Orthorhombic Mg2GeO4 from first principles

Mg2GeO4 was built from Mg2SiO4 (Cmc21) by replacing Si by Ge.

Method
Structure relaxed by r2SCAN in our DFT code. Also run on that structure: the hybrid HSE06 (VASP) and the hybrid DD-PBE0+SOC (our DFT code). Relaxed separately: PBEsol (our DFT code).

Computing times, on virtual CPUs of a shared AMD EPYC server
Method | k-points | One run
r2SCAN (our DFT code) | 9×9×3 | 1.7 min on 1 CPU
PBEsol (our DFT code) | 9×9×3 | 64 s on 1 CPU
r2SCAN+D3(BJ) (our DFT code) | 9×9×3 | 66 s on 1 CPU
SCAN+rVV10 (VASP) | 9×9×3 | not given
DD-PBE0+SOC (our DFT code) | 5×5×2 | 4.6 min on 4 CPUs
HSE06 (VASP) | 5×5×2 | not given
HSE06+BSE (VASP) | 8×8×2 | not given
One run is the wall time to compute the 14-atom cell from scratch, at fixed geometry with those k-points, plus any analysis of its bands, orbitals and charges, which differs between methods. One run of DD-PBE0+SOC (our DFT code) leaves out the run for its permittivity. The time of a method with +BSE in its name includes its semilocal bands and screening, but not the run whose gap it borrows.

DD-PBE0 is a dielectric-dependent global hybrid on PBE, whose share of exact exchange is 1/ε∞. By the cell's electronic permittivity in r2SCAN, 1/ε∞ is 29.5%.

Properties
Band gap (eV): r2SCAN gives 4.24, HSE06 gives 5.29, PBEsol gives 3.32, DD-PBE0+SOC gives 6.48
Formation energy (eV/atom): r2SCAN gives −2.453, PBEsol gives −2.316
Volume per atom (Å³): r2SCAN gives 9.37, PBEsol gives 9.45
Mean static permittivity: r2SCAN gives 18.3, PBEsol gives 19.8
Harmonic-mean electron mass (m_e): r2SCAN gives 0.351, PBEsol gives 0.324
Harmonic-mean hole mass (m_e): r2SCAN gives 1.76, PBEsol gives 1.72

In r2SCAN the gap is indirect; the valence edge is mainly O p. Excitons were added by the Bethe-Salpeter equation (HSE06+BSE, in VASP), on PBEsol bands moved rigidly to the gap of HSE06. The equation's k-mesh and limited bands can put its refractive index 5% off, or 10% near the absorption edge. HSE06's gap is often 1 to 3 eV too narrow in a wide-gap crystal, and about 1 eV in a thin film, which puts the excitons too low by as much, and an index up to 15% too high. In HSE06+BSE, the mean refractive index at 589 nm is 1.94.

Stability
At 0 K, r2SCAN finds no imaginary vibration at the zone centre, though PBEsol finds almost no stiffness against one strain.

Structure
The crystal is orthorhombic (Cmc21). Its primitive cell in fractional coordinates:
a, b, c = 5.002, 5.002, 9.578 Å; α, β, γ = 90°, 90°, 146.8°
O 0.9966 0.0034 0.2467
O 0.0034 0.9966 0.7467
O 0.7448 0.2552 0.361
O 0.2552 0.7448 0.861
O 0.7113 0.2887 0.6359
O 0.2887 0.7113 0.1359
O 0.5401 0.4599 0.9827
O 0.4599 0.5401 0.4827
Mg 0.8921 0.1079 0.0059
Mg 0.1079 0.8921 0.5059
Mg 0.6385 0.3615 0.1688
Mg 0.3615 0.6385 0.6688
Ge 0.6281 0.3719 0.8143
Ge 0.3719 0.6281 0.3143

Ge has 6 O at 1.82 to 1.97 Å.